Hf4SnS10 (C2/m)

The starting structure is that of HfS2 (P-3m1), with 1/5 of the Hf replaced by Sn in one ordered arrangement.

Method
VASP relaxed the cell in HSE06+D3, with PBE PAW potentials (S, Sn_d, Hf_pv), a 450 eV cutoff, Gaussian smearing of 0.02 eV, 25% exact exchange screened at 0.2 1/Å, Pulay mixing, and energies, forces and stresses corrected to twice the k-points along each axis by r2SCAN's change. A copy was also relaxed with r2SCAN+D3(BJ) (VASP) and the machine-learned potential PET-OMAD-S+D3(BJ).

Computing times, on virtual CPUs of a shared Intel Xeon server
Method | k-points | One run
HSE06+D3 (VASP) | 4×4×1 | 7 min on 16 CPUs
r2SCAN+D3(BJ) (VASP) | 7×7×2 | 3 min on 6 CPUs
OFR2 (VASP) | 7×7×2 | 4.9 min on 2 CPUs
MS1 (VASP) | 7×7×2 | 11 min on 2 CPUs
PET-OMAD-S+D3(BJ) | n/a | under 1 s on 1 CPU
One run is the wall time to compute the 15-atom cell from scratch, at fixed geometry with those k-points, plus any analysis of its bands, orbitals and charges, which differs between methods. Semilocal runs correct the energies, forces and stresses of HSE06+D3 (VASP) for a coarse k-mesh, and a single run's time leaves them out.

The formation energy's elemental references include the S8 molecule. HSE06+D3 (VASP): In tests on layered crystals, this functional mostly had a layer's own lattice within 1%, but put the layers 2 to 3% too far apart. The HSE06+D3 k-mesh is coarse, which can put its gap about 0.1 eV off.

Properties
Band gap (eV): HSE06+D3 gives 1.79, r2SCAN+D3(BJ) gives 1.12
Formation energy (eV/atom): r2SCAN+D3(BJ) gives −1.611, PET-OMAD-S+D3(BJ) gives −1.475
Volume per atom (Å³): HSE06+D3 gives 22.97, r2SCAN+D3(BJ) gives 22.44, PET-OMAD-S+D3(BJ) gives 20.52
Bulk modulus (GPa): PET-OMAD-S+D3(BJ) gives 47

In HSE06+D3 the gap is indirect. Rev-vdW-DF2 in the program VASP disagrees on the band gap, giving 0.64 eV.

Stability
At 0 K, PET-OMAD-S+D3(BJ) finds no imaginary vibration in a supercell of 60 atoms.

Structure
data_Hf4SnS10
_symmetry_space_group_name_H-M 'C2/m'
_symmetry_Int_Tables_number 12
_cell_length_a 13.601
_cell_length_b 3.619
_cell_length_c 14.008
_cell_angle_alpha 90
_cell_angle_beta 91.56
_cell_angle_gamma 90
loop_
_atom_site_label
_atom_site_fract_x
_atom_site_fract_y
_atom_site_fract_z
S1 0.3275 0 0.0808
S2 0.0703 0 0.115
S3 0.4664 0 0.3162
S4 0.2773 0 0.7213
S5 0.1277 0 0.4767
Sn1 0 0.5 0.5
Hf1 0.0929 0 0.2935
Hf2 0.6999 0 0.0996